Relaxed structures: CsYbS2

Films of CsYbS2 with (11-20) faces were cut to different thicknesses. Each has the bulk's composition, and bare surfaces. The in-plane lattice was held at the bulk's, and all atoms relaxed.

The (11-20) surface of CsYbS2 (R-3m), 4.0 Å film, relaxed in HSE06 (VASP):
8
Lattice="8.3296 -0.0017 0 -1.9322 6.6772 0 0 0 14.9831" pbc="T T F"
Cs -0.966 3.339 6.053
S 2.201 1.324 6.395
S 4.196 5.352 6.395
Yb 4.165 -0.001 7.387
Yb 3.199 3.338 7.596
S 5.162 2.013 8.588
S 1.235 4.662 8.588
Cs 0 0 8.93

The (11-20) surface of CsYbS2 (R-3m), 4.0 Å film, relaxed in PBEsol (VASP):
8
Lattice="8.2375 -0.0001 0 -1.9096 6.599 0 0 0 14.9831" pbc="T T F"
Cs -0.955 3.299 6.102
S 2.147 1.317 6.401
S 4.181 5.281 6.401
Yb 4.119 0 7.366
Yb 3.164 3.299 7.618
S 5.136 1.982 8.582
S 1.192 4.617 8.582
Cs 0 0 8.881

The (11-20) surface of CsYbS2 (R-3m), 4.0 Å film, relaxed in r2SCAN (VASP):
8
Lattice="8.3661 0.0114 0 -1.9301 6.6699 0 0 0 14.9831" pbc="T T F"
Cs -0.965 3.335 6.058
S 2.218 1.323 6.389
S 4.218 5.358 6.389
Yb 4.183 0.006 7.392
Yb 3.218 3.341 7.591
S 5.183 2.023 8.594
S 1.253 4.658 8.594
Cs 0 0 8.925

The (11-20) surface of CsYbS2 (R-3m), 5.9 Å film, relaxed in HSE06 (VASP):
12
Lattice="8.3296 -0.0017 0 -1.9322 6.6772 0 0 0 16.9661" pbc="T T F"
Cs -0.966 3.339 5.918
S 2.298 1.67 6.445
S 4.099 5.005 6.445
Yb 4.165 -0.001 6.817
Cs 0 0 8.483
S 5.332 1.627 8.483
Yb 3.199 3.338 8.483
S 1.065 5.048 8.483
Yb 4.165 -0.001 10.149
S 2.298 1.67 10.521
S 4.099 5.005 10.521
Cs -0.966 3.339 11.048

The (11-20) surface of CsYbS2 (R-3m), 5.9 Å film, relaxed in PBEsol (VASP):
12
Lattice="8.2375 -0.0001 0 -1.9096 6.599 0 0 0 16.9661" pbc="T T F"
Cs -0.955 3.299 6.001
S 2.249 1.665 6.472
S 4.079 4.934 6.472
Yb 4.119 0 6.821
Cs 0 0 8.483
S 5.289 1.608 8.483
Yb 3.164 3.299 8.483
S 1.039 4.99 8.483
Yb 4.119 0 10.145
S 2.249 1.665 10.495
S 4.079 4.934 10.495
Cs -0.955 3.299 10.965

The (11-20) surface of CsYbS2 (R-3m), 5.9 Å film, relaxed in r2SCAN (VASP):
12
Lattice="8.3661 0.0114 0 -1.9301 6.6699 0 0 0 16.9661" pbc="T T F"
Cs -0.965 3.335 5.939
S 2.311 1.675 6.445
S 4.125 5.006 6.445
Yb 4.183 0.006 6.815
Cs 0 0 8.483
S 5.353 1.637 8.483
Yb 3.218 3.341 8.483
S 1.083 5.045 8.483
Yb 4.183 0.006 10.151
S 2.311 1.675 10.521
S 4.125 5.006 10.521
Cs -0.965 3.335 11.027

The (11-20) surface of CsYbS2 (R-3m), 7.9 Å film, relaxed in HSE06 (VASP):
16
Lattice="8.3296 -0.0017 0 -1.9322 6.6772 0 0 0 18.9492" pbc="T T F"
Cs -0.966 3.339 5.901
S 2.317 1.636 6.352
S 4.081 5.039 6.352
Yb 4.165 -0.001 7.016
Yb 3.199 3.338 8.164
Cs 0 0 8.258
S 5.271 1.636 8.586
S 1.127 5.04 8.586
S 2.093 1.701 10.363
S 4.305 4.974 10.363
Cs -0.966 3.339 10.691
Yb 4.165 -0.001 10.785
Yb 3.199 3.338 11.933
S 5.047 1.701 12.597
S 1.351 4.975 12.597
Cs 0 0 13.048

The (11-20) surface of CsYbS2 (R-3m), 7.9 Å film, relaxed in PBEsol (VASP):
16
Lattice="8.2375 -0.0001 0 -1.9096 6.599 0 0 0 18.9492" pbc="T T F"
Cs -0.955 3.299 6.022
S 2.26 1.63 6.398
S 4.068 4.968 6.398
Yb 4.119 0 7.013
Yb 3.164 3.299 8.207
Cs 0 0 8.284
S 5.228 1.603 8.602
S 1.1 4.996 8.602
S 2.054 1.697 10.347
S 4.273 4.902 10.347
Yb 4.119 0 10.742
Cs -0.955 3.299 10.665
Yb 3.164 3.299 11.936
S 5.023 1.669 12.552
S 1.305 4.93 12.552
Cs 0 0 12.928

The (11-20) surface of CsYbS2 (R-3m), 7.9 Å film, relaxed in r2SCAN (VASP):
16
Lattice="8.3661 0.0114 0 -1.9301 6.6699 0 0 0 18.9492" pbc="T T F"
Cs -0.965 3.335 5.935
S 2.328 1.641 6.355
S 4.108 5.04 6.355
Yb 4.183 0.006 7.011
Yb 3.218 3.341 8.166
Cs 0 0 8.266
S 5.293 1.642 8.585
S 1.143 5.04 8.585
S 2.108 1.705 10.364
S 4.328 4.976 10.364
Cs -0.965 3.335 10.683
Yb 4.183 0.006 10.783
Yb 3.218 3.341 11.939
S 5.073 1.705 12.595
S 1.363 4.976 12.595
Cs 0 0 13.014
